Relaxed structures: NaAgC2N2

In NaAgC2N2, a fraction x of the Na atoms was replaced by K. Every composition used one cell of 12 atoms with 2 of these sites, and the atoms and the lattice relaxed.

NaAgC2N2 (R-3m), relaxed in PBEsol (our DFT code):
{"group": "R-3m", "cell": {"a": 3.622, "c": 27.203}, "sites": [["Ag", "3a", 0, 0, 0], ["C", "6c", 0, 0, 0.0739], ["N", "6c", 0, 0, 0.1168], ["Na", "3b", 0, 0, 0.5]]}

NaAgC2N2 (started in R-3m), relaxed in GAM (VASP):
{"group": "C2/m", "cell": {"a": 6.604, "b": 3.812, "c": 9.429, "beta": 103.47}, "sites": [["Ag", "2a", 0, 0, 0], ["C", "4i", 0.0756, 0, 0.2266], ["N", "4i", 0.1184, 0, 0.3547], ["Na", "2d", 0, 0.5, 0.5]]}

NaAgC2N2 (started in R-3m), relaxed in LDA (CP2K):
{"group": "C2/m", "cell": {"a": 5.915, "b": 3.413, "c": 9.267, "beta": 102.27}, "sites": [["Ag", "2a", 0, 0, 0], ["C", "4i", 0.0737, 0, 0.2208], ["N", "4i", 0.1167, 0, 0.3496], ["Na", "2d", 0, 0.5, 0.5]]}

KNaAg2C4N4 (P2/m), relaxed in GAM (VASP):
{"group": "P2/m", "cell": {"a": 7.063, "b": 4.001, "c": 9.611, "beta": 104.94}, "sites": [["Ag", "1b", 0, 0.5, 0], ["Ag", "1d", 0.5, 0, 0], ["C", "2m", 0.4381, 0, 0.7763], ["C", "2n", 0.0918, 0.5, 0.2229], ["K", "1c", 0, 0, 0.5], ["N", "2m", 0.4082, 0, 0.6502], ["N", "2n", 0.148, 0.5, 0.3491], ["Na", "1h", 0.5, 0.5, 0.5]]}

KAgC2N2 (C2/m), relaxed in PBEsol (our DFT code):
{"group": "C2/m", "cell": {"a": 7.268, "b": 4.194, "c": 9.592, "beta": 104.78}, "sites": [["Ag", "2a", 0, 0, 0], ["C", "4i", 0.0718, 0, 0.2164], ["K", "2d", 0, 0.5, 0.5], ["N", "4i", 0.1137, 0, 0.3425]]}

KAgC2N2 (C2/m), relaxed in GAM (VASP):
{"group": "C2/m", "cell": {"a": 7.368, "b": 4.246, "c": 9.804, "beta": 104.9}, "sites": [["Ag", "2b", 0, 0.5, 0], ["C", "4i", 0.072, 0.5, 0.2189], ["K", "2c", 0, 0, 0.5], ["N", "4i", 0.1131, 0.5, 0.343]]}

KAgC2N2 (C2/m), relaxed in r2SCAN (our DFT code):
{"group": "C2/m", "cell": {"a": 7.184, "b": 4.147, "c": 9.706, "beta": 104.34}, "sites": [["Ag", "2a", 0, 0, 0], ["C", "4i", 0.0719, 0, 0.2161], ["K", "2d", 0, 0.5, 0.5], ["N", "4i", 0.113, 0, 0.3397]]}

KAgC2N2 (C2/m), relaxed in LDA (CP2K) (doubtful: it relaxed to a cell whose proportions differ from the given one's by over 8%):
{"group": "C2/m", "cell": {"a": 6.662, "b": 3.831, "c": 9.708, "beta": 104.01}, "sites": [["Ag", "2a", 0, 0, 0], ["C", "4i", 0.0689, 0, 0.212], ["K", "2d", 0, 0.5, 0.5], ["N", "4i", 0.1095, 0, 0.336]]}
